Relaxed structures: Ca

The outermost plane of Ca on both faces of a (110) film of Ca was replaced by Mg, Sr or Ba. The film has 7 atoms in its cell. They relaxed, at the in-plane lattice that an earlier step gave it.

A (110) film of Ca, about 14 Å thick, relaxed in PBEsol (GPAW):
7
Lattice="3.8571 0 0 0 5.4548 0 0 0 24.5684" pbc="T T F"
Ca 1.929 2.727 6.578
Ca 0 0 8.466
Ca 1.929 2.727 10.351
Ca 0 0 12.284
Ca 1.929 2.727 14.218
Ca 0 0 16.102
Ca 1.929 2.727 17.991

A (110) film of Ca, about 14 Å thick, with Mg for the outermost Ca, relaxed in PBEsol (GPAW):
7
Lattice="3.8571 0 0 0 5.4548 0 0 0 24.4007" pbc="T T F"
Mg 1.929 2.727 7.044
Ca 0 0 8.263
Ca 1.929 2.727 10.312
Ca 0 0 12.2
Ca 1.929 2.727 14.089
Ca 0 0 16.138
Mg 1.929 2.727 17.356

A (110) film of Ca, about 14 Å thick, with Sr for the outermost Ca, relaxed in PBEsol (GPAW):
7
Lattice="3.8571 0 0 0 5.4548 0 0 0 24.4007" pbc="T T F"
Sr 1.929 2.727 6.242
Ca 0 0 8.404
Ca 1.929 2.727 10.256
Ca 0 0 12.2
Ca 1.929 2.727 14.145
Ca 0 0 15.997
Sr 1.929 2.727 18.159

A (110) film of Ca, about 14 Å thick, with Ba for the outermost Ca, relaxed in PBEsol (GPAW):
7
Lattice="3.8571 0 0 0 5.4548 0 0 0 24.4007" pbc="T T F"
Ba 1.929 2.727 6.151
Ca 0 0 8.436
Ca 1.929 2.727 10.257
Ca 0 0 12.2
Ca 1.929 2.727 14.144
Ca 0 0 15.965
Ba 1.929 2.727 18.25
